W2Ru3Ir3 (Amm2)

The starting structure is that of WRu3 (P6_3/mmc), with 1/2 of the Ru replaced by Ir in one ordered arrangement.

Our DFT code relaxed the cell in r2SCAN, with our DFT code's soft PAW datasets, plane waves to 500 eV, Gaussian smearing of 0.1 eV. A copy was also relaxed with the hybrid HSE06 (our DFT code) and PBEsol (our DFT code).

Computing times, on virtual CPUs of a shared AMD EPYC server
Method | k-points | One run
r2SCAN (our DFT code) | 9×8×8 | 2.3 min on 1 CPU
PBEsol (our DFT code) | 9×8×8 | 98 s on 1 CPU
SCAN+rVV10 (VASP) | 9×8×8 | not given
r2SCAN+SOC (our DFT code) | 9×8×8 | 2.7 min on 2 CPUs
HSE06 (our DFT code) | 7×7×7 | 76 s on 6 CPUs
PBEsol+DMFT (w2dynamics) | 8×8×8 | not given
One run is the wall time to compute the 8-atom cell from scratch, at fixed geometry with those k-points, plus any analysis of its bands, orbitals and charges, which differs between methods. DMFT's k-points and times are for primitive cells, which can have fewer atoms, and one run covers its bands and all the iterations of its loop.

The resistivity is only the part that phonons cause in a perfect, ordered crystal, by the Boltzmann equation with harmonic phonons and no thermal expansion. In tests, half of 74 compounds measured 1.1 to 2 times r2SCAN's value, or 1.2 to 2.1 times PBEsol's, in part from their defects. A quarter measured more, carbides often several times as much, and a few about a third less than was computed. Spin-orbit coupling is left out, and can matter with Ir or W: in tests with Ta, W, Re, Ir and Pt, leaving it out put the resistivity 4 to 36% low. The mean over directions is the inverse of the mean conductivity, and is near a polycrystal's value. HSE06 tends to make a metal's bands too wide and its moments too large, so a GGA is often nearer to measurement.

The crystal is orthorhombic (Amm2). Its primitive cell in fractional coordinates:
a, b, c = 4.367, 5.484, 5.484 Å; α, β, γ = 59.95°, 90°, 90°
Ru 0.5 0.8334 0.8334
Ru 0 0.166 0.6674
Ru 0 0.6674 0.166
W 0 0.6688 0.6688
W 0.5 0.3342 0.3342
Ir 0.5 0.8333 0.3315
Ir 0.5 0.3315 0.8333
Ir 0 0.1653 0.1653

Formation energy (eV/atom): r2SCAN gives −0.288, HSE06 gives −0.360, PBEsol gives −0.285
Volume per atom (Å³): r2SCAN gives 14.21, HSE06 gives 14.00, PBEsol gives 14.05
Resistivity from phonons at 300 K (mean over directions), in μΩ cm: r2SCAN gives 11.8, PBEsol gives 12.1
Bulk modulus (GPa): PBEsol gives 368

It has no band gap in r2SCAN, and the states at the Fermi level are mainly Ru d and Ir d. It has none in HSE06 either. Dynamical mean-field theory (PBEsol+DMFT in w2dynamics; U = 4.7 eV and J = 0.62 eV on Ru d) describes the paramagnet at 600 K. Such results depend on U and J. The paramagnet is a Fermi liquid. It has a mass enhancement of 1.1 and no large unscreened d moment.

At 0 K, r2SCAN finds no imaginary vibration in a supercell of 96 atoms.